Trigonal Cu2Sb3 from first principles

The starting structure is a calculated one from the Alexandria database (agm005217625).

Our DFT code relaxed the cell in PBEsol, with our DFT code's soft PAW datasets, plane waves to 420 eV, Gaussian smearing of 0.1 eV. A copy was also relaxed with the machine-learned potential SevenNet-0.

Computing times, on virtual CPUs of a shared AMD EPYC server
Method | k-points | One run
PBEsol (our DFT code) | 5×5×5 | 29 s on 1 CPU
r2SCAN (GPAW) | 5×5×5 | not given
OFR2 (VASP) | 5×5×5 | not given
HSE06 (our DFT code) | 5×5×5 | 2.1 min on 6 CPUs
SevenNet-0 | n/a | under 1 s on 1 CPU
One run is the wall time to compute the 10-atom cell from scratch, at fixed geometry with those k-points, plus any analysis of its bands, orbitals and charges, which differs between methods.

PBEsol: This metal's shear constants change too much with the k-mesh or smearing to give. The density of states is a broadened average over interpolated bands, and can be 20% or more from the value at the Fermi level itself.

Property | Method and value
Formation energy (eV/atom) | PBEsol gives 0.060, SevenNet-0 gives 0.064
Volume per atom (Å³) | PBEsol gives 21.04, SevenNet-0 gives 21.77
Bulk modulus (GPa) | PBEsol gives 84
Density of states at E_F (states/eV per atom) | PBEsol gives 0.37
Highest phonon at Γ (cm⁻¹) | PBEsol gives 194, SevenNet-0 gives 185

It has no band gap in PBEsol. It has none in HSE06 either.

At 0 K, SevenNet-0 finds it unstable, with imaginary vibration at the zone centre (down to 51i cm⁻¹). In PBEsol it is unstable against its elements.

The crystal is trigonal, R-3c (No. 167, hexagonal axes), with a = 6.996 Å, c = 14.892 Å. Its sites are Cu 12c (0, 0, 0.1651); Sb 18e (0, 0.3424, 1/4).